Orthorhombic InB2N3 from first principles

InB2N3 was modelled from AlB2N3 (Cmcm; itself made from BN by substitution) by replacing Al by In.

rev-vdW-DF2: plane-wave DFT (VASP), gave the structure

Computing times, on virtual CPUs of a shared server
Method | k-points | One run
rev-vdW-DF2 (VASP) | 12×12×5 | 4.6 min on 2 CPUs
TPSS (VASP) | 12×12×5 | 4.2 min on 6 CPUs
One run is the wall time to compute the 12-atom cell from scratch, at fixed geometry with those k-points, plus any analysis of its bands, orbitals and charges, which differs between methods.

A machine-learned potential finds that this structure, once disturbed, distorts and gains at least 336 meV per atom.

Property | rev-vdW-DF2
Band gap (eV) | 0.43
Formation energy (eV/atom) | −0.382
Volume per atom (Å³) | 11.31
Harmonic-mean electron mass (m_e) | 0.388

In rev-vdW-DF2 the gap is direct; the valence edge is mainly N p; the conduction edge is mainly N p and N s.

The crystal is orthorhombic, Cmcm (No. 63), with a = 2.714 Å, b = 15.541 Å, c = 6.433 Å. Its sites are B 4c (0, 0.3577, 1/4), 4c (0, 0.7189, 1/4); N 4c (0, 0.1762, 1/4), 4c (0, 0.4489, 1/4), 4c (0, 0.1881, 3/4); In 4c (0, 0.0451, 1/4). In has 3 N at 2.02 to 2.04 Å; B has 3 N at 1.42 to 1.53 Å.